Relaxed structures: In4Ga2P3Sb3

In In4Ga2P3Sb3, a fraction x of the Sb atoms was replaced by As. Every composition used one cell of 12 atoms with 3 of these sites, and the atoms and the lattice relaxed.

In4Ga2P3As3 (Cm), relaxed in PBEsol (Quantum ESPRESSO):
{"group": "Cm", "cell": {"a": 13.629, "b": 4.125, "c": 11.716, "beta": 115.12}, "sites": [["As", "2a", 0.0006, 0.5, 0.6062], ["As", "2a", 0.0069, 0.5, 0.1417], ["As", "2a", 0.1708, 0, 0.9607], ["Ga", "2a", 0.1693, 0.5, 0.3435], ["Ga", "2a", 0.4998, 0.5, 0.4892], ["In", "2a", 0.169, 0.5, 0.8254], ["In", "2a", 0.3291, 0, 0.6555], ["In", "2a", 0.3329, 0, 0.1839], ["In", "2a", 0.4975, 0.5, 0.0011], ["P", "2a", 0.1571, 0, 0.4472], ["P", "2a", 0.33, 0.5, 0.3097], ["P", "2a", 0.3371, 0.5, 0.7858]]}
